Crystal record: GeSi7C7Sn (P3m1)

The starting structure is that of SiC (P6_3mc), with 1/8 of the C replaced by Ge and 1/8 of the Si replaced by Sn in one ordered arrangement.

Method
PBEsol: plane-wave DFT (ABINIT), gave the structure
MACE-MPA-0: machine-learned potential, relaxed for itself

Computing times, on virtual CPUs of a shared server
Method | k-points | One run
PBEsol (ABINIT) | 11×11×2 | 3.6 min on 16 CPUs
r2SCAN (VASP) | 11×11×2 | not given
MACE-MPA-0 | n/a | under 1 s on 1 CPU
One run is the wall time to compute the 16-atom cell from scratch, at fixed geometry with those k-points, plus any analysis of its bands, orbitals and charges, which differs between methods.

The density of states is a broadened average over interpolated bands, and can be 20% or more from the value at the Fermi level itself. The formation energy's elemental references include diamond-cubic C.

Structure
The crystal is trigonal (P3m1). Its primitive cell in fractional coordinates:
a, b, c = 3.184, 3.184, 21.771 Å; α, β, γ = 90°, 90°, 120°
C 0.6667 0.3333 0.3777
C 0.3333 0.6667 0.1479
C 0 0 0.2632
C 0.6667 0.3333 0.8615
C 0.3333 0.6667 0.6064
C 0 0 0.7496
C 0 0 0.4928
Si 0.6667 0.3333 0.4649
Si 0.3333 0.6667 0.236
Si 0 0 0.3505
Si 0 0 0.122
Si 0.6667 0.3333 0.9479
Si 0 0 0.8339
Si 0 0 0.5795
Ge 0 0 0.0113
Sn 0.3333 0.6667 0.7069

Properties
Method | Formation energy (eV/atom) | Volume per atom (Å³) | Bulk modulus (GPa) | Density of states within 0.4 eV of E_F (states/eV per atom)
PBEsol | 0.104 | 11.95 | n/a | 0.14
MACE-MPA-0 | 0.051 | 12.21 | 160 | n/a

It has no band gap in PBEsol.

Stability
At 0 K, MACE-MPA-0 finds it unstable, with imaginary vibration in a supercell of 64 atoms (down to 118i cm⁻¹). In PBEsol it is unstable against its elements.